Relaxed structures: Ga3Al2P3Sb2

Films of Ga3Al2P3Sb2 with (100) faces were cut to different thicknesses. Each has the bulk's composition, and bare surfaces. Indices refer to the conventional cell of the ordered crystal (Imm2). The in-plane lattice was held at the bulk's, and all atoms relaxed.

Ga3Al2P3Sb2 (Imm2), relaxed in PBEsol:
{"group": "Imm2", "cell": {"a": 4.045, "b": 20.282, "c": 5.676}, "sites": [["Al", "4d", 0, 0.4098, 0.0203], ["Ga", "2a", 0, 0, 0.0182], ["Ga", "4d", 0, 0.1892, 0.9689], ["P", "2b", 0, 0.5, 0.7522], ["P", "4d", 0, 0.0904, 0.7503], ["Sb", "4d", 0, 0.3033, 0.7504]]}

The (100) surface of Ga3Al2P3Sb2 (Imm2), 4.0 Å film, relaxed in HSE06:
20
Lattice="5.6969 0 0 0 20.3453 0 0 0 15.0232" pbc="T T F"
Sb 1.641 6.068 6.004
Sb 1.641 14.277 6.004
P 1.66 10.173 6.385
P 1.647 1.941 6.489
P 1.647 18.405 6.489
Al 2.667 8.224 7.156
Al 2.667 12.121 7.156
Ga 2.633 0 7.328
Ga 2.581 3.938 7.272
Ga 2.581 16.407 7.272
Ga 5.482 10.173 7.695
Ga 5.43 6.235 7.751
Ga 5.43 14.11 7.751
Al 5.516 1.949 7.868
Al 5.516 18.396 7.868
P 4.495 8.232 8.535
P 4.495 12.113 8.535
P 4.508 0 8.638
Sb 4.489 4.105 9.02
Sb 4.489 16.241 9.02

The (100) surface of Ga3Al2P3Sb2 (Imm2), 4.0 Å film, relaxed in PBEsol:
20
Lattice="5.6776 0 0 0 20.2836 0 0 0 15.0232" pbc="T T F"
Sb 1.645 6.041 6.007
Sb 1.645 14.243 6.007
P 1.652 10.142 6.374
P 1.654 1.933 6.469
P 1.654 18.351 6.469
Al 2.649 8.196 7.181
Al 2.649 12.088 7.181
Ga 2.619 0 7.338
Ga 2.563 3.919 7.294
Ga 2.563 16.365 7.294
Ga 5.402 6.223 7.73
Ga 5.458 10.142 7.686
Ga 5.402 14.061 7.73
Al 5.488 1.946 7.842
Al 5.488 18.337 7.842
P 4.49 0 8.649
P 4.493 8.209 8.554
P 4.493 12.074 8.554
Sb 4.484 4.101 9.017
Sb 4.484 16.182 9.017

The (100) surface of Ga3Al2P3Sb2 (Imm2), 4.0 Å film, relaxed in r2SCAN:
20
Lattice="5.7008 0 0 0 20.3314 0 0 0 15.0232" pbc="T T F"
Sb 1.64 6.056 6.008
Sb 1.64 14.275 6.008
P 1.658 10.166 6.396
P 1.653 1.939 6.5
P 1.653 18.393 6.5
Al 2.667 8.214 7.156
Al 2.667 12.117 7.156
Ga 2.632 0 7.334
Ga 2.585 3.932 7.274
Ga 2.585 16.399 7.274
Ga 5.435 6.233 7.749
Ga 5.482 10.166 7.689
Ga 5.435 14.098 7.749
Al 5.518 1.951 7.867
Al 5.518 18.38 7.867
P 4.504 8.227 8.523
P 4.504 12.104 8.523
P 4.509 0 8.627
Sb 4.49 4.11 9.016
Sb 4.49 16.222 9.016

The (100) surface of Ga3Al2P3Sb2 (Imm2), 6.1 Å film, relaxed in HSE06:
30
Lattice="5.6969 0 0 0 20.3453 0 0 0 17.0453" pbc="T T F"
Sb 1.34 6.166 6.063
Sb 1.34 14.179 6.063
P 1.456 1.872 6.401
P 1.456 18.474 6.401
P 1.459 10.173 6.454
Ga 2.512 3.914 6.807
Ga 2.512 16.432 6.807
Ga 2.729 0 6.95
Al 2.7 8.261 6.917
Al 2.7 12.084 6.917
P 4.518 0 8.523
Al 0.344 1.862 8.523
Sb 4.5 4.05 8.523
Ga 0.185 6.32 8.523
P 4.443 8.248 8.523
Ga 0.231 10.173 8.523
P 4.443 12.097 8.523
Ga 0.185 14.025 8.523
Sb 4.5 16.295 8.523
Al 0.344 18.484 8.523
Ga 2.729 0 10.096
Al 2.7 8.261 10.128
Al 2.7 12.084 10.128
Ga 2.512 3.914 10.239
Ga 2.512 16.432 10.239
P 1.456 1.872 10.644
P 1.459 10.173 10.591
P 1.456 18.474 10.644
Sb 1.34 6.166 10.982
Sb 1.34 14.179 10.982

The (100) surface of Ga3Al2P3Sb2 (Imm2), 6.1 Å film, relaxed in PBEsol:
30
Lattice="5.6776 0 0 0 20.2836 0 0 0 17.0453" pbc="T T F"
Sb 1.318 6.133 6.064
Sb 1.318 14.151 6.064
P 1.457 1.861 6.39
P 1.423 10.142 6.448
P 1.457 18.423 6.39
Ga 2.5 3.899 6.834
Ga 2.5 16.384 6.834
Al 2.67 8.232 6.937
Al 2.67 12.051 6.937
Ga 2.725 0 6.971
P 4.519 0 8.523
Al 0.378 1.849 8.523
Sb 4.507 4.047 8.523
Ga 0.209 6.324 8.523
P 4.431 8.23 8.523
Ga 0.238 10.142 8.523
P 4.431 12.054 8.523
Ga 0.209 13.959 8.523
Sb 4.507 16.237 8.523
Al 0.378 18.434 8.523
Ga 2.725 0 10.075
Al 2.67 8.232 10.109
Al 2.67 12.051 10.109
Ga 2.5 3.899 10.211
Ga 2.5 16.384 10.211
P 1.423 10.142 10.598
P 1.457 1.861 10.656
P 1.457 18.423 10.656
Sb 1.318 6.133 10.981
Sb 1.318 14.151 10.981

The (100) surface of Ga3Al2P3Sb2 (Imm2), 6.1 Å film, relaxed in r2SCAN:
30
Lattice="5.7008 0 0 0 20.3314 0 0 0 17.0453" pbc="T T F"
Sb 1.339 6.154 6.063
Sb 1.339 14.177 6.063
P 1.463 1.87 6.404
P 1.463 18.462 6.404
P 1.46 10.166 6.461
Ga 2.512 3.908 6.808
Ga 2.512 16.424 6.808
Al 2.704 8.253 6.914
Al 2.704 12.078 6.914
Ga 2.729 0 6.956
P 4.519 0 8.523
Al 0.344 1.861 8.523
Sb 4.498 4.05 8.523
Ga 0.185 6.316 8.523
P 4.447 8.241 8.523
Ga 0.229 10.166 8.523
P 4.447 12.09 8.523
Ga 0.185 14.015 8.523
Sb 4.498 16.281 8.523
Al 0.344 18.471 8.523
Ga 2.729 0 10.09
Al 2.704 8.253 10.132
Al 2.704 12.078 10.132
Ga 2.512 3.908 10.237
Ga 2.512 16.424 10.237
P 1.463 1.87 10.641
P 1.46 10.166 10.585
P 1.463 18.462 10.641
Sb 1.339 6.154 10.982
Sb 1.339 14.177 10.982

The (100) surface of Ga3Al2P3Sb2 (Imm2), 8.1 Å film, relaxed in HSE06:
40
Lattice="5.6969 0 0 0 20.3453 0 0 0 19.0673" pbc="T T F"
Sb 1.362 6.178 6
Sb 1.362 14.167 6
P 1.435 1.852 6.402
P 1.435 18.493 6.402
P 1.459 10.173 6.475
Ga 2.428 3.911 6.873
Ga 2.428 16.435 6.873
Al 2.641 8.255 7.045
Al 2.641 12.091 7.045
Ga 2.687 0 7.066
Ga 0.049 6.295 8.332
Ga 0.049 14.05 8.332
Al 0.249 1.867 8.438
Al 0.249 18.478 8.438
Sb 4.411 4.027 8.542
Ga 0.171 10.173 8.455
Sb 4.411 16.318 8.542
P 4.446 0 8.61
P 4.409 8.262 8.591
P 4.409 12.084 8.591
P 1.561 1.911 10.477
Sb 1.563 6.146 10.525
P 1.598 10.173 10.458
Sb 1.563 14.199 10.525
P 1.561 18.434 10.477
Ga 3.02 0 10.612
Al 3.098 8.305 10.629
Al 3.098 12.04 10.629
Ga 2.898 3.877 10.735
Ga 2.898 16.468 10.735
Al 5.49 1.918 12.022
Ga 5.535 10.173 12.002
Al 5.49 18.427 12.022
Ga 5.277 6.262 12.194
Ga 5.277 14.083 12.194
P 4.307 0 12.592
P 4.284 8.321 12.666
P 4.284 12.025 12.666
Sb 4.21 3.995 13.067
Sb 4.21 16.351 13.067

The (100) surface of Ga3Al2P3Sb2 (Imm2), 8.1 Å film, relaxed in PBEsol:
40
Lattice="5.6776 0 0 0 20.2836 0 0 0 19.0673" pbc="T T F"
Sb 1.344 6.153 6.014
Sb 1.344 14.131 6.014
P 1.434 1.841 6.385
P 1.434 18.442 6.385
P 1.434 10.142 6.478
Ga 2.405 3.896 6.902
Ga 2.405 16.388 6.902
Ga 2.676 0 7.082
Al 2.616 8.226 7.081
Al 2.616 12.057 7.081
Ga 0.059 6.289 8.347
Ga 0.059 13.994 8.347
Al 0.263 1.858 8.431
Al 0.263 18.425 8.431
Sb 4.409 4.022 8.539
Ga 0.177 10.142 8.465
Sb 4.409 16.262 8.539
P 4.434 0 8.615
P 4.404 8.243 8.605
P 4.404 12.041 8.605
P 1.565 1.899 10.462
Sb 1.57 6.12 10.528
P 1.595 10.142 10.453
Sb 1.57 14.163 10.528
P 1.565 18.385 10.462
Ga 3.016 0 10.603
Al 3.102 8.283 10.637
Al 3.102 12 10.637
Ga 2.898 3.853 10.72
Ga 2.898 16.431 10.72
Al 5.455 1.915 11.987
Ga 5.515 10.142 11.986
Al 5.455 18.368 11.987
Ga 5.244 6.246 12.165
Ga 5.244 14.038 12.165
P 4.273 0 12.59
P 4.273 8.3 12.682
P 4.273 11.983 12.682
Sb 4.183 3.989 13.054
Sb 4.183 16.294 13.054

The (100) surface of Ga3Al2P3Sb2 (Imm2), 8.1 Å film, relaxed in r2SCAN:
40
Lattice="5.7008 0 0 0 20.3314 0 0 0 19.0673" pbc="T T F"
Sb 1.355 6.167 6.008
Sb 1.355 14.165 6.008
P 1.443 1.851 6.408
P 1.443 18.481 6.408
P 1.457 10.166 6.488
Ga 2.429 3.906 6.873
Ga 2.429 16.425 6.873
Al 2.647 8.247 7.037
Al 2.647 12.084 7.037
Ga 2.689 0 7.066
Ga 0.051 6.295 8.345
Ga 0.051 14.036 8.345
Al 0.249 1.866 8.441
Al 0.249 18.466 8.441
Sb 4.414 4.028 8.531
Ga 0.168 10.166 8.462
Sb 4.414 16.303 8.531
P 4.446 0 8.606
P 4.413 8.257 8.587
P 4.413 12.075 8.587
P 1.562 1.909 10.481
Sb 1.564 6.137 10.536
P 1.596 10.166 10.462
Sb 1.564 14.194 10.536
P 1.562 18.422 10.481
Ga 3.019 0 10.606
Al 3.1 8.3 10.627
Al 3.1 12.031 10.627
Ga 2.901 3.87 10.723
Ga 2.901 16.461 10.723
Al 5.497 1.919 12.03
Ga 5.54 10.166 12.001
Al 5.497 18.413 12.03
Ga 5.279 6.26 12.194
Ga 5.279 14.072 12.194
P 4.307 0 12.579
P 4.294 8.315 12.659
P 4.294 12.017 12.659
Sb 4.205 3.999 13.059
Sb 4.205 16.332 13.059
